Relaxed structures: Ba2InO3Cl

In Ba2InO3Cl, every Ba atom was replaced by Ca or Sr. Each began in the structure of Ba2InO3Cl, and the atoms and the lattice relaxed within its symmetry.

Ba2InO3Cl (P4/nmm), relaxed in SCAN+rVV10 (VASP):
{"group": "P4/nmm", "origin": 2, "cell": {"a": 4.218, "c": 14.962}, "sites": [["Ba", "2c", 0.25, 0.25, 0.6474], ["Ba", "2c", 0.25, 0.25, 0.9051], ["Cl", "2c", 0.25, 0.25, 0.4259], ["In", "2c", 0.25, 0.25, 0.2135], ["O", "2c", 0.25, 0.25, 0.0738], ["O", "4f", 0.25, 0.75, 0.238]]}

Ba2InO3Cl (P4/nmm), relaxed in r2SCAN+D3(BJ) (our DFT code):
{"group": "P4/nmm", "origin": 2, "cell": {"a": 4.224, "c": 14.969}, "sites": [["Ba", "2c", 0.25, 0.25, 0.6476], ["Ba", "2c", 0.25, 0.25, 0.9051], ["Cl", "2c", 0.25, 0.25, 0.4258], ["In", "2c", 0.25, 0.25, 0.214], ["O", "2c", 0.25, 0.25, 0.0745], ["O", "4f", 0.25, 0.75, 0.2379]]}

Ba2InO3Cl (P4/nmm), relaxed in vdW-DF-C09 (SIESTA):
{"group": "P4/nmm", "origin": 2, "cell": {"a": 4.242, "c": 14.895}, "sites": [["Ba", "2c", 0.25, 0.25, 0.646], ["Ba", "2c", 0.25, 0.25, 0.9036], ["Cl", "2c", 0.25, 0.25, 0.4261], ["In", "2c", 0.25, 0.25, 0.2149], ["O", "2c", 0.25, 0.25, 0.0733], ["O", "4f", 0.25, 0.75, 0.2402]]}

Ca2InO3Cl (P4/nmm), unstable to distortion according to a learned potential, relaxed in PBEsol (our DFT code):
{"group": "P4/nmm", "origin": 2, "cell": {"a": 4.055, "c": 13.508}, "sites": [["Ca", "2c", 0.25, 0.25, 0.65], ["Ca", "2c", 0.25, 0.25, 0.9075], ["Cl", "2c", 0.25, 0.25, 0.432], ["In", "2c", 0.25, 0.25, 0.2178], ["O", "2c", 0.25, 0.25, 0.0642], ["O", "4f", 0.25, 0.75, 0.2474]]}

Ca2InO3Cl (P4/nmm), unstable to distortion according to a learned potential, relaxed in SCAN+rVV10 (VASP):
{"group": "P4/nmm", "origin": 2, "cell": {"a": 4.056, "c": 13.54}, "sites": [["Ca", "2c", 0.25, 0.25, 0.6498], ["Ca", "2c", 0.25, 0.25, 0.9066], ["Cl", "2c", 0.25, 0.25, 0.432], ["In", "2c", 0.25, 0.25, 0.2184], ["O", "2c", 0.25, 0.25, 0.0653], ["O", "4f", 0.25, 0.75, 0.2468]]}

Ca2InO3Cl (P4/nmm), unstable to distortion according to a learned potential, relaxed in r2SCAN+D3(BJ) (our DFT code):
{"group": "P4/nmm", "origin": 2, "cell": {"a": 4.05, "c": 13.54}, "sites": [["Ca", "2c", 0.25, 0.25, 0.6505], ["Ca", "2c", 0.25, 0.25, 0.9073], ["Cl", "2c", 0.25, 0.25, 0.4315], ["In", "2c", 0.25, 0.25, 0.2175], ["O", "2c", 0.25, 0.25, 0.0647], ["O", "4f", 0.25, 0.75, 0.2461]]}

Ca2InO3Cl (P4/nmm), unstable to distortion according to a learned potential, relaxed in vdW-DF-C09 (SIESTA):
{"group": "P4/nmm", "origin": 2, "cell": {"a": 4.07, "c": 13.558}, "sites": [["Ca", "2c", 0.25, 0.25, 0.6486], ["Ca", "2c", 0.25, 0.25, 0.9061], ["Cl", "2c", 0.25, 0.25, 0.4321], ["In", "2c", 0.25, 0.25, 0.2174], ["O", "2c", 0.25, 0.25, 0.0635], ["O", "4f", 0.25, 0.75, 0.2487]]}

Sr2InO3Cl (P4/nmm), relaxed in PBEsol (our DFT code):
{"group": "P4/nmm", "origin": 2, "cell": {"a": 4.116, "c": 14.171}, "sites": [["Cl", "2c", 0.25, 0.25, 0.4281], ["In", "2c", 0.25, 0.25, 0.2158], ["O", "2c", 0.25, 0.25, 0.069], ["O", "4f", 0.25, 0.75, 0.2432], ["Sr", "2c", 0.25, 0.25, 0.6483], ["Sr", "2c", 0.25, 0.25, 0.9051]]}

Sr2InO3Cl (P4/nmm), relaxed in SCAN+rVV10 (VASP):
{"group": "P4/nmm", "origin": 2, "cell": {"a": 4.116, "c": 14.263}, "sites": [["Cl", "2c", 0.25, 0.25, 0.4283], ["In", "2c", 0.25, 0.25, 0.2157], ["O", "2c", 0.25, 0.25, 0.0699], ["O", "4f", 0.25, 0.75, 0.2425], ["Sr", "2c", 0.25, 0.25, 0.6482], ["Sr", "2c", 0.25, 0.25, 0.9052]]}

Sr2InO3Cl (P4/nmm), relaxed in r2SCAN+D3(BJ) (our DFT code):
{"group": "P4/nmm", "origin": 2, "cell": {"a": 4.116, "c": 14.229}, "sites": [["Cl", "2c", 0.25, 0.25, 0.4281], ["In", "2c", 0.25, 0.25, 0.2157], ["O", "2c", 0.25, 0.25, 0.0697], ["O", "4f", 0.25, 0.75, 0.2423], ["Sr", "2c", 0.25, 0.25, 0.6485], ["Sr", "2c", 0.25, 0.25, 0.9052]]}

Sr2InO3Cl (P4/nmm), relaxed in vdW-DF-C09 (SIESTA):
{"group": "P4/nmm", "origin": 2, "cell": {"a": 4.137, "c": 14.214}, "sites": [["Cl", "2c", 0.25, 0.25, 0.4287], ["In", "2c", 0.25, 0.25, 0.2162], ["O", "2c", 0.25, 0.25, 0.0688], ["O", "4f", 0.25, 0.75, 0.2446], ["Sr", "2c", 0.25, 0.25, 0.6469], ["Sr", "2c", 0.25, 0.25, 0.9037]]}

Sr2InO3Cl (P4/nmm), held on the lattice of Ba2InO3Cl, relaxed in r2SCAN (our DFT code):
{"group": "P4/nmm", "origin": 2, "cell": {"a": 4.238, "c": 15.067}, "sites": [["Cl", "2c", 0.25, 0.25, 0.4057], ["In", "2c", 0.25, 0.25, 0.205], ["O", "2c", 0.25, 0.25, 0.0667], ["O", "4f", 0.25, 0.75, 0.2277], ["Sr", "2c", 0.25, 0.25, 0.6704], ["Sr", "2c", 0.25, 0.25, 0.9107]]}

Sr2InO3Cl (P4/nmm), held on the lattice of Ba2InO3Cl, relaxed in PBEsol (our DFT code):
{"group": "P4/nmm", "origin": 2, "cell": {"a": 4.216, "c": 14.845}, "sites": [["Cl", "2c", 0.25, 0.25, 0.4087], ["In", "2c", 0.25, 0.25, 0.207], ["O", "2c", 0.25, 0.25, 0.0665], ["O", "4f", 0.25, 0.75, 0.2307], ["Sr", "2c", 0.25, 0.25, 0.6671], ["Sr", "2c", 0.25, 0.25, 0.9098]]}

Sr2InO3Cl (P4/nmm), held on the lattice of Ba2InO3Cl, relaxed in SCAN+rVV10 (VASP):
{"group": "P4/nmm", "origin": 2, "cell": {"a": 4.219, "c": 14.951}, "sites": [["Cl", "2c", 0.25, 0.25, 0.4131], ["In", "2c", 0.25, 0.25, 0.2075], ["O", "2c", 0.25, 0.25, 0.0677], ["O", "4f", 0.25, 0.75, 0.2317], ["Sr", "2c", 0.25, 0.25, 0.6639], ["Sr", "2c", 0.25, 0.25, 0.9093]]}

Sr2InO3Cl (P4/nmm), held on the lattice of Ba2InO3Cl, relaxed in r2SCAN+D3(BJ) (our DFT code):
{"group": "P4/nmm", "origin": 2, "cell": {"a": 4.224, "c": 14.971}, "sites": [["Cl", "2c", 0.25, 0.25, 0.4097], ["In", "2c", 0.25, 0.25, 0.2066], ["O", "2c", 0.25, 0.25, 0.0673], ["O", "4f", 0.25, 0.75, 0.2298], ["Sr", "2c", 0.25, 0.25, 0.6669], ["Sr", "2c", 0.25, 0.25, 0.91]]}

Sr2InO3Cl (P4/nmm), held on the lattice of Ba2InO3Cl, relaxed in vdW-DF-C09 (SIESTA):
{"group": "P4/nmm", "origin": 2, "cell": {"a": 4.242, "c": 14.897}, "sites": [["Cl", "2c", 0.25, 0.25, 0.4142], ["In", "2c", 0.25, 0.25, 0.2087], ["O", "2c", 0.25, 0.25, 0.0671], ["O", "4f", 0.25, 0.75, 0.2341], ["Sr", "2c", 0.25, 0.25, 0.6622], ["Sr", "2c", 0.25, 0.25, 0.908]]}
